Tetragonal Na2TaBiO6 from first principles

This crystal was built from K2TaNbO6 (P4mm; itself made from KNbO3 by substitution) by replacing K by Na, then relaxing it anew from a structure of space group P4/mmm, then replacing Nb by Bi.

Method
VASP relaxed the cell in PBE, with PBE PAW potentials (O, Na_pv, Ta_pv, Bi_d), a 520 eV cutoff, Gaussian smearing of 0.1 eV. A copy was also relaxed with the machine-learned potential MACE-MPA-0.

Computing times, on virtual CPUs of a shared server
Method | k-points | One run
PBE (VASP) | 7×7×4 | 2 min on 1 CPU
r2SCAN (VASP) | 7×7×4 | 3 min on 2 CPUs
MACE-MPA-0 | n/a | under 1 s on 1 CPU
One run is the wall time to compute the 10-atom cell from scratch, at fixed geometry with those k-points, plus any analysis of its bands, orbitals and charges, which differs between methods.

A machine-learned potential finds that this structure, once disturbed, distorts and gains at least 19 meV per atom. The density of states is a broadened average over interpolated bands, and can be 20% or more from the value at the Fermi level itself. The orbitals' densities at the program's own Fermi level add up to more than the PBE density of states. Two such values in three are over 10% too low, and some by half.

Structure
data_Na2TaBiO6
_symmetry_space_group_name_H-M 'P4/mmm'
_symmetry_Int_Tables_number 123
_cell_length_a 4.081
_cell_length_b 4.081
_cell_length_c 8.173
_cell_angle_alpha 90
_cell_angle_beta 90
_cell_angle_gamma 90
loop_
_atom_site_label
_atom_site_fract_x
_atom_site_fract_y
_atom_site_fract_z
O1 0 0 0.2392
O2 0 0.5 0
O3 0 0.5 0.5
Na1 0.5 0.5 0.2365
Bi1 0 0 0.5
Ta1 0 0 0

Properties
Property | PBE | MACE-MPA-0
Formation energy (eV/atom) | −1.796 | −1.957
Volume per atom (Å³) | 13.61 | 13.65
Bulk modulus (GPa) | n/a | 137
Density of states at E_F (states/eV per atom) | 0.14 | n/a
Highest phonon at Γ (cm⁻¹) | 727 | 783

It has no band gap in PBE, and the states at the Fermi level are mainly O p.

Stability
At 0 K, PBE finds it unstable, with imaginary vibration at the zone centre (down to 142i cm⁻¹).